Relaxed structures: OsHBr6

Hydrostatic pressure was applied to OsHBr6. The atoms and the lattice relaxed at each pressure.

OsHBr6 (C2/m), spin-polarized, relaxed in rVV10:
{"group": "C2/m", "cell": {"a": 6.474, "b": 11.033, "c": 6.414, "beta": 112.55}, "sites": [["Br", "4i", 0.229, 0, 0.7508], ["Br", "8j", 0.2474, 0.1595, 0.24], ["H", "2c", 0, 0, 0.5], ["Os", "2a", 0, 0, 0]]}

OsHBr6 (C2/m), at 2 GPa, spin-polarized, relaxed in r2SCAN+D3(BJ):
{"group": "C2/m", "cell": {"a": 6.276, "b": 10.721, "c": 6.216, "beta": 112.13}, "sites": [["Br", "4i", 0.2338, 0, 0.7505], ["Br", "8j", 0.2468, 0.1606, 0.2436], ["H", "2c", 0, 0, 0.5], ["Os", "2a", 0, 0, 0]]}

OsHBr6 (C2/m), at 2 GPa, spin-polarized, relaxed in rVV10:
{"group": "C2/m", "cell": {"a": 6.261, "b": 10.711, "c": 6.255, "beta": 112.22}, "sites": [["Br", "4i", 0.2394, 0, 0.75], ["Br", "8j", 0.249, 0.3359, 0.754], ["H", "2c", 0, 0, 0.5], ["Os", "2a", 0, 0, 0]]}

OsHBr6 (C2/m), at 4 GPa, spin-polarized, relaxed in r2SCAN+D3(BJ):
{"group": "C2/m", "cell": {"a": 6.124, "b": 10.492, "c": 6.105, "beta": 111.82}, "sites": [["Br", "4i", 0.2411, 0, 0.7496], ["Br", "8j", 0.2493, 0.1639, 0.2472], ["H", "2c", 0, 0, 0.5], ["Os", "2a", 0, 0, 0]]}

OsHBr6 (C2/m), at 4 GPa, spin-polarized, relaxed in rVV10:
{"group": "C2/m", "cell": {"a": 6.127, "b": 10.518, "c": 6.145, "beta": 111.9}, "sites": [["Br", "4i", 0.2458, 0, 0.749], ["Br", "8j", 0.2471, 0.3332, 0.7509], ["H", "2c", 0, 0, 0.5], ["Os", "2a", 0, 0, 0]]}

OsHBr6 (C2/m), at 8 GPa, spin-polarized, relaxed in r2SCAN+D3(BJ):
{"group": "C2/m", "cell": {"a": 5.929, "b": 10.209, "c": 5.946, "beta": 111.31}, "sites": [["Br", "4i", 0.2495, 0.5, 0.2523], ["Br", "8j", 0.2478, 0.3321, 0.7487], ["H", "2c", 0, 0, 0.5], ["Os", "2a", 0, 0, 0]]}

OsHBr6 (C2/m), at 8 GPa, spin-polarized, relaxed in rVV10:
{"group": "C2/m", "cell": {"a": 5.935, "b": 10.256, "c": 5.977, "beta": 111.4}, "sites": [["Br", "4i", 0.2451, 0.5, 0.2528], ["Br", "8j", 0.2447, 0.3293, 0.7469], ["H", "2c", 0, 0, 0.5], ["Os", "2a", 0, 0, 0]]}
